Relaxed structures: Mg2PBr

In Mg2PBr, a fraction x of the P atoms was replaced by As. Every composition used one cell of 12 atoms with 3 of these sites, and the atoms and the lattice relaxed.

Mg2PBr (P-6m2), relaxed in PBE (Quantum ESPRESSO):
{"group": "P-6m2", "cell": {"a": 4.631, "c": 5.381}, "sites": [["Br", "1d", "1/3", "2/3", 0.5], ["Mg", "1b", 0, 0, 0.5], ["Mg", "1c", "1/3", "2/3", 0], ["P", "1a", 0, 0, 0]]}

Mg2PBr (P-6m2), relaxed in TPSS (VASP):
{"group": "P-6m2", "cell": {"a": 4.623, "c": 5.374}, "sites": [["Br", "1d", "1/3", "2/3", 0.5], ["Mg", "1b", 0, 0, 0.5], ["Mg", "1c", "1/3", "2/3", 0], ["P", "1a", 0, 0, 0]]}

Mg2PBr (P-6m2), relaxed in AM05 (SIESTA):
{"group": "P-6m2", "cell": {"a": 4.632, "c": 5.385}, "sites": [["Br", "1e", "2/3", "1/3", 0], ["Mg", "1a", 0, 0, 0], ["Mg", "1f", "2/3", "1/3", 0.5], ["P", "1b", 0, 0, 0.5]]}

Mg6AsP2Br3 (R32), relaxed in PBE (Quantum ESPRESSO):
{"group": "R32", "cell": {"a": 8.074, "c": 16.264}, "sites": [["As", "3b", 0, 0, 0.5], ["Br", "9d", 0, 0.6703, 0], ["Mg", "3a", 0, 0, 0], ["Mg", "6c", 0, 0, 0.3291], ["Mg", "9e", 0, 0.6597, 0.5], ["P", "6c", 0, 0, 0.1666]]}

Mg6AsP2Br3 (R32), relaxed in TPSS (VASP):
{"group": "R32", "cell": {"a": 8.057, "c": 16.229}, "sites": [["As", "3b", 0, 0, 0.5], ["Br", "9d", 0, 0.6698, 0], ["Mg", "3a", 0, 0, 0], ["Mg", "6c", 0, 0, 0.3295], ["Mg", "9e", 0, 0.6599, 0.5], ["P", "6c", 0, 0, 0.1666]]}

Mg6AsP2Br3 (R32), relaxed in AM05 (SIESTA):
{"group": "R32", "cell": {"a": 8.074, "c": 16.263}, "sites": [["As", "3b", 0, 0, 0.5], ["Br", "9d", 0, 0.6695, 0], ["Mg", "3a", 0, 0, 0], ["Mg", "6c", 0, 0, 0.3296], ["Mg", "9e", 0, 0.66, 0.5], ["P", "6c", 0, 0, 0.1664]]}

Mg6As2PBr3 (R32), relaxed in TPSS (VASP):
{"group": "R32", "cell": {"a": 8.109, "c": 16.334}, "sites": [["As", "6c", 0, 0, 0.1665], ["Br", "9d", 0, 0.6622, 0], ["Mg", "3a", 0, 0, 0], ["Mg", "6c", 0, 0, 0.3373], ["Mg", "9e", 0, 0.6732, 0.5], ["P", "3b", 0, 0, 0.5]]}

Mg6As2PBr3 (R32), relaxed in AM05 (SIESTA):
{"group": "R32", "cell": {"a": 8.126, "c": 16.364}, "sites": [["As", "6c", 0, 0, 0.1668], ["Br", "9d", 0, 0.6631, 0], ["Mg", "3a", 0, 0, 0], ["Mg", "6c", 0, 0, 0.3371], ["Mg", "9e", 0, 0.673, 0.5], ["P", "3b", 0, 0, 0.5]]}

Mg2AsBr (P-6m2), relaxed in PBEsol (VASP):
{"group": "P-6m2", "cell": {"a": 4.67, "c": 5.43}, "sites": [["As", "1a", 0, 0, 0], ["Br", "1d", "1/3", "2/3", 0.5], ["Mg", "1b", 0, 0, 0.5], ["Mg", "1c", "1/3", "2/3", 0]]}

Mg2AsBr (P-6m2), relaxed in TPSS (VASP):
{"group": "P-6m2", "cell": {"a": 4.713, "c": 5.477}, "sites": [["As", "1b", 0, 0, 0.5], ["Br", "1e", "2/3", "1/3", 0], ["Mg", "1a", 0, 0, 0], ["Mg", "1f", "2/3", "1/3", 0.5]]}

Mg2AsBr (P-6m2), relaxed in AM05 (SIESTA):
{"group": "P-6m2", "cell": {"a": 4.721, "c": 5.49}, "sites": [["As", "1b", 0, 0, 0.5], ["Br", "1e", "2/3", "1/3", 0], ["Mg", "1a", 0, 0, 0], ["Mg", "1f", "2/3", "1/3", 0.5]]}
